Fe4Se3S3 (R32)

Fe4Se3S3 was modelled from Fe2O3 (R-3c) by replacing O by Se, then replacing 50% of the Se by S in an ordered pattern.

PBEsol: plane-wave DFT (VASP), gave the structure
SevenNet-0: machine-learned potential, relaxed for itself
r2SCAN: meta-GGA DFT (VASP), relaxed for itself

Computing times, on virtual CPUs of a shared Intel Xeon server
Method | k-points | One run
PBEsol (VASP) | 6×6×6 | not given
r2SCAN (VASP) | 6×6×6 | not given
v2-sregTM (VASP) | 6×6×6 | not given
SevenNet-0 | n/a | under 1 s on 1 CPU
PBEsol+DMFT (w2dynamics) | 8×8×8 | 14 min on 8 CPUs
One run is the wall time to compute the 10-atom cell from scratch, at fixed geometry with those k-points, plus any analysis of its bands, orbitals and charges, which differs between methods. DMFT's k-points and times are for primitive cells, which can have fewer atoms, and one run covers its bands and all the iterations of its loop.

The formation energy's elemental references include the S8 molecule. The density of states is a broadened average over interpolated bands, and can be 20% or more from the value at the Fermi level itself. Bulk Fe4Se3S3 was computed with parallel spins. At its relaxed geometry under PBEsol, one antiparallel start ends within 15 meV per magnetic atom, so the true order is left open.

The crystal is trigonal, R32 (No. 155, hexagonal axes), with a = 5.791 Å, c = 15.018 Å. Its sites are S 9d (0, 0.3232, 0); Se 9e (0, 0.6860, 1/2); Fe 6c (0, 0, 0.0824), 6c (0, 0, 0.3930).

Property | Method and value
Formation energy (eV/atom) | PBEsol gives −0.441, SevenNet-0 gives −0.341
Spin moment per atom (μB) | PBEsol gives 0.16, r2SCAN gives 1.06
Volume per atom (Å³) | PBEsol gives 14.54, SevenNet-0 gives 15.43
Density of states within 0.4 eV of E_F (states/eV per atom) | PBEsol gives 0.82, r2SCAN gives 0.77

It has no band gap in PBEsol, and the states at the Fermi level are mainly Fe d. Dynamical mean-field theory (PBEsol+DMFT in w2dynamics; U = 6.6 eV and J = 0.82 eV on Fe d; a static U of 3 eV on S p and 3 eV on Se p) describes the paramagnet at 600 K. Such results depend on U and J, and some true Mott insulators stay metals. The paramagnet is a Fermi liquid. It has a mass enhancement of 1.5 and no large unscreened d moment.

At 0 K, SevenNet-0 finds almost no stiffness against one strain.